Relaxed structures: TiZn

In TiZn, a fraction x of the Ti atoms was replaced by Hf. Every composition used one cell of 8 atoms with 4 of these sites, and the atoms and the lattice relaxed.

TiZn (P4/mmm), spin-polarized, relaxed in r2SCAN:
{"group": "P4/mmm", "cell": {"a": 2.811, "c": 3.882}, "sites": [["Ti", "1a", 0, 0, 0], ["Zn", "1d", 0.5, 0.5, 0.5]]}

TiZn (P4/mmm), spin-polarized, relaxed in PBEsol:
{"group": "P4/mmm", "cell": {"a": 2.804, "c": 3.775}, "sites": [["Ti", "1a", 0, 0, 0], ["Zn", "1d", 0.5, 0.5, 0.5]]}

TiZn (P4/mmm), spin-polarized, relaxed in HSE06:
{"group": "P4/mmm", "cell": {"a": 2.801, "c": 3.979}, "sites": [["Ti", "1a", 0, 0, 0], ["Zn", "1d", 0.5, 0.5, 0.5]]}

HfTi3Zn4 (I4/mmm), relaxed in PBEsol:
{"group": "I4/mmm", "cell": {"a": 5.743, "c": 7.526}, "sites": [["Hf", "2a", 0, 0, 0], ["Ti", "2b", 0, 0, 0.5], ["Ti", "4c", 0, 0.5, 0], ["Zn", "8f", 0.25, 0.25, 0.25]]}

HfTi3Zn4 (I4/mmm), relaxed in HSE06:
{"group": "I4/mmm", "cell": {"a": 5.929, "c": 7.36}, "sites": [["Hf", "2a", 0, 0, 0], ["Ti", "2b", 0, 0, 0.5], ["Ti", "4c", 0, 0.5, 0], ["Zn", "8f", 0.25, 0.25, 0.25]]}

HfTiZn2 (P4/mmm), relaxed in r2SCAN:
{"group": "P4/mmm", "cell": {"a": 4.231, "c": 3.691}, "sites": [["Hf", "1a", 0, 0, 0], ["Ti", "1c", 0.5, 0.5, 0], ["Zn", "2e", 0, 0.5, 0.5]]}

HfTiZn2 (P4/mmm), relaxed in PBEsol:
{"group": "P4/mmm", "cell": {"a": 4.153, "c": 3.744}, "sites": [["Hf", "1a", 0, 0, 0], ["Ti", "1c", 0.5, 0.5, 0], ["Zn", "2e", 0, 0.5, 0.5]]}

Hf3TiZn4 (Im-3m), relaxed in PBEsol:
{"group": "Im-3m", "cell": {"a": 6.447}, "sites": [["Hf", "6b", 0, 0, 0.5], ["Ti", "2a", 0, 0, 0], ["Zn", "8c", 0.25, 0.25, 0.25]]}

Hf3TiZn4 (Im-3m), relaxed in HSE06:
{"group": "Im-3m", "cell": {"a": 6.53}, "sites": [["Hf", "6b", 0, 0, 0.5], ["Ti", "2a", 0, 0, 0], ["Zn", "8c", 0.25, 0.25, 0.25]]}

HfZn (Pm-3m), relaxed in r2SCAN:
{"group": "Pm-3m", "cell": {"a": 3.279}, "sites": [["Hf", "1a", 0, 0, 0], ["Zn", "1b", 0.5, 0.5, 0.5]]}

HfZn (Pm-3m), relaxed in HSE06:
{"group": "Pm-3m", "cell": {"a": 3.301}, "sites": [["Hf", "1a", 0, 0, 0], ["Zn", "1b", 0.5, 0.5, 0.5]]}
